CrTiCO (Cm)

This crystal was derived from CrTiCN (R3m; itself made from Ti2CN by substitution) by replacing N by O.

Method
PBEsol: plane-wave DFT (VASP), gave the structure

Computing times, on virtual CPUs of a shared server
Method | k-points | One run
PBEsol (VASP) | 13×8×8 | 1.9 min on 6 CPUs
r2SCAN (VASP) | 13×8×8 | 3.5 min on 6 CPUs
One run is the wall time to compute the 8-atom cell from scratch, at fixed geometry with those k-points, plus any analysis of its bands, orbitals and charges, which differs between methods.

The properties listed below are for a state with no moment on Cr. The formation energy's elemental references include diamond-cubic C. The density of states is a broadened average over interpolated bands, and can be 20% or more from the value at the Fermi level itself.

Structure
The crystal is monoclinic (Cm). Its 8-atom cell in POSCAR format:
CrTiCO
1.0
-2.862 0 0
0 2.0544 -5.2009
0 -5.1417 0.3192
C O Ti Cr
2 2 2 2
Direct
0 0.0121 0.0227
0.5 0.0121 0.5227
0.5 0.5247 0.9558
0 0.5247 0.4558
0.5 0.7652 0.7406
0 0.7652 0.2406
0 0.1981 0.7809
0.5 0.1981 0.2809

Properties
Formation energy (eV/atom): PBEsol gives −1.329
Volume per atom (Å³): PBEsol gives 9.33
Density of states within 0.4 eV of E_F (states/eV per atom): PBEsol gives 0.62

It has no band gap in PBEsol, and the states at the Fermi level are mainly Cr d.